Relaxed structures: SrZrO3

In SrZrO3, every Zr atom was replaced by Ti, Ru, Sn or Hf. Each began in the structure of SrZrO3, and the atoms and the lattice relaxed within its symmetry.

SrTiO3 (I4/mcm), held on the lattice of SrZrO3, relaxed in PBE:
{"group": "I4/mcm", "cell": {"a": 5.81, "c": 8.396}, "sites": [["O", "4a", 0, 0, 0.25], ["O", "8h", 0.2479, 0.2521, 0], ["Sr", "4b", 0, 0.5, 0.25], ["Ti", "4c", 0, 0, 0]]}
